Relaxed structures: Eu2CN2Cl2

Films of Eu2CN2Cl2 were cut with (010) or (100) faces. Each has the bulk's composition, and bare surfaces. The in-plane lattice was held at the bulk's, and all atoms relaxed.

Eu2CN2Cl2 (C2/m), spin-polarized, relaxed in PBEsol:
{"group": "C2/m", "cell": {"a": 9.545, "b": 4.112, "c": 7.049, "beta": 98.68}, "sites": [["C", "2a", 0, 0, 0], ["Cl", "4i", 0.1274, 0.5, 0.349], ["Eu", "4i", 0.1821, 0.5, 0.7688], ["N", "4i", 0.1172, 0, 0.9454]]}

Eu2CN2Cl2 (C2/m), spin-polarized, relaxed in r2SCAN:
{"group": "C2/m", "cell": {"a": 9.625, "b": 4.193, "c": 7.19, "beta": 98.31}, "sites": [["C", "2a", 0, 0, 0], ["Cl", "4i", 0.1286, 0.5, 0.35], ["Eu", "4i", 0.1815, 0.5, 0.77], ["N", "4i", 0.1158, 0, 0.9466]]}

The (010) surface of Eu2CN2Cl2 (C2/m), 10.3 Å film, spin-polarized, relaxed in PBEsol:
35
Lattice="7.0488 0.0001 0 -1.4411 9.4353 0 0 0 21.2243" pbc="T T F"
Cl 2.187 1.19 6.355
Cl 3.42 8.245 6.355
N -0.473 3.507 6.585
C -0.721 4.718 6.566
N 6.08 5.929 6.585
Eu 5.01 1.679 6.701
Eu 0.598 7.757 6.701
Eu 1.078 2.978 8.467
Eu 4.53 6.458 8.467
C 0 0 8.596
N 6.429 1.068 8.597
Cl 3.95 3.504 8.584
Cl 1.657 5.932 8.584
N -0.821 8.367 8.597
Cl 2.229 1.204 10.612
Eu 5.093 1.722 10.612
N -0.202 3.593 10.612
C -0.721 4.718 10.612
N 5.81 5.842 10.612
Eu 0.515 7.714 10.612
Cl 3.379 8.232 10.612
C 0 0 12.628
N 6.429 1.068 12.627
Cl 3.95 3.504 12.641
Cl 1.657 5.932 12.641
N -0.821 8.367 12.627
Eu 1.078 2.978 12.758
Eu 4.53 6.458 12.758
Eu 5.01 1.679 14.523
Eu 0.598 7.757 14.523
N -0.473 3.507 14.64
N 6.08 5.929 14.64
C -0.721 4.718 14.658
Cl 2.187 1.19 14.869
Cl 3.42 8.245 14.869

The (010) surface of Eu2CN2Cl2 (C2/m), 10.3 Å film, spin-polarized, relaxed in r2SCAN:
35
Lattice="7.1901 0.0299 0 -1.4301 9.5186 0 0 0 21.2243" pbc="T T F"
Cl 2.255 1.221 6.284
Cl 3.505 8.328 6.284
N -0.467 3.555 6.515
C -0.715 4.759 6.496
N 6.227 5.994 6.515
Eu 5.142 1.724 6.613
Eu 0.618 7.825 6.613
Eu 1.112 3.023 8.427
Eu 4.648 6.526 8.427
C 0 0 8.55
N 6.577 1.094 8.55
Cl 4.045 3.539 8.545
Cl 1.715 6.01 8.545
N -0.817 8.454 8.55
Cl 2.289 1.231 10.612
Eu 5.223 1.756 10.612
N -0.197 3.642 10.612
C -0.715 4.759 10.612
N 5.957 5.907 10.612
Eu 0.537 7.792 10.612
Cl 3.471 8.318 10.612
C 0 0 12.675
N 6.577 1.094 12.674
Cl 4.045 3.539 12.68
Cl 1.715 6.01 12.68
N -0.817 8.454 12.674
Eu 1.112 3.023 12.798
Eu 4.648 6.526 12.798
Eu 5.142 1.724 14.612
Eu 0.618 7.825 14.612
N -0.467 3.555 14.71
C -0.715 4.759 14.728
N 6.227 5.994 14.71
Cl 2.255 1.221 14.94
Cl 3.505 8.328 14.94

The (100) surface of Eu2CN2Cl2 (C2/m), 9.4 Å film, spin-polarized, relaxed in PBEsol:
14
Lattice="7.0488 0 0 0 4.1119 0 0 0 21.1548" pbc="T T F"
Cl 3.052 0 6.931
Eu 5.743 0 6.882
N 6.914 2.056 7.21
C 0.552 2.056 8.236
N 1.199 2.056 9.291
Cl 5.498 0 9.614
Eu 2.549 0 9.759
Eu 6.662 2.056 11.396
Cl 3.713 2.056 11.541
N 0.963 0 11.863
C 1.61 0 12.919
N 2.297 0 13.945
Cl 6.159 2.056 14.224
Eu 3.468 2.056 14.272

The (100) surface of Eu2CN2Cl2 (C2/m), 9.4 Å film, spin-polarized, relaxed in r2SCAN:
14
Lattice="7.1901 0 0 0 4.1925 0 0 0 21.1548" pbc="T T F"
Cl 3.175 0 6.874
Eu 5.915 0 6.853
N 7.087 2.096 7.192
C 0.581 2.096 8.214
N 1.226 2.096 9.262
Cl 5.616 0 9.616
Eu 2.6 0 9.744
Eu 6.795 2.096 11.411
Cl 3.779 2.096 11.539
N 0.979 0 11.893
C 1.624 0 12.941
N 2.308 0 13.962
Eu 3.481 2.096 14.302
Cl 6.221 2.096 14.28
